Crystal record: MoSnPt2Se8 (P2/m)

This crystal was derived from HfSnPt2Se8 (P2/m; itself made from PtSe2 by substitution) by replacing Hf by Mo.

Method
We optimised the atoms and lattice with plane-wave r2SCAN+rVV10 in our DFT code, keeping the symmetry. We then ran the hybrid HSE06 (our DFT code) and LDA (GPAW) on the result. For comparison we relaxed it with rVV10 (our DFT code).

Computing times, on virtual CPUs of a shared AMD EPYC server
Method | k-points | One run
r2SCAN+rVV10 (our DFT code) | 5×8×3 | 59 s on 2 CPUs
rVV10 (our DFT code) | 5×8×3 | 80 s on 1 CPU
LDA (GPAW) | 5×8×3 | not given
r2SCAN+rVV10 (VASP) | 5×8×3 | not given
rMS-RPBEl (VASP) | 5×8×3 | not given
HISS (our DFT code) | 3×5×2 | 2.9 min on 2 CPUs
HSE06 (our DFT code) | 5×8×3 | 2.2 min on 8 CPUs
One run is the wall time to compute the 12-atom cell from scratch, at fixed geometry with those k-points, plus any analysis of its bands, orbitals and charges, which differs between methods.

A machine-learned potential finds that this structure, once disturbed, distorts and gains at least 38 meV per atom. r2SCAN+rVV10: This metal's phonons change too much with the k-mesh or smearing to give. HSE06 tends to make a metal's bands too wide and its moments too large, so a GGA is often nearer to measurement. The density of states is a broadened average over interpolated bands, and can be 20% or more from the value at the Fermi level itself.

Properties
Formation energy (eV/atom): r2SCAN+rVV10 gives −0.380, rVV10 gives −0.281
Volume per atom (Å³): r2SCAN+rVV10 gives 22.59, rVV10 gives 23.27
Bulk modulus (GPa): rVV10 gives 46
Density of states within 0.4 eV of E_F (states/eV per atom): r2SCAN+rVV10 gives 0.34, HSE06 gives 0.24, rVV10 gives 0.45, LDA gives 0.41
Shear modulus (GPa): rVV10 gives 23

It has no band gap in r2SCAN+rVV10, and the states at the Fermi level are mainly Mo d and Se p. It has none in HSE06 either.

Structure
The crystal is monoclinic (P2/m). Its primitive cell in POSCAR format:
MoSnPt2Se8
1.0
6.4951 -0.0586 0
0 0 3.6765
0.1195 -11.3549 0
Se Sn Mo Pt
8 1 1 2
Direct
0.8337 0.5 0.3825
0.1465 0.5 0.1235
0.8535 0.5 0.8765
0.1663 0.5 0.6175
0.3313 0 0.3752
0.6846 0 0.1339
0.3154 0 0.8661
0.6687 0 0.6248
0.5 0.5 0
0.5 0.5 0.5
0 0 0
0 0 0.5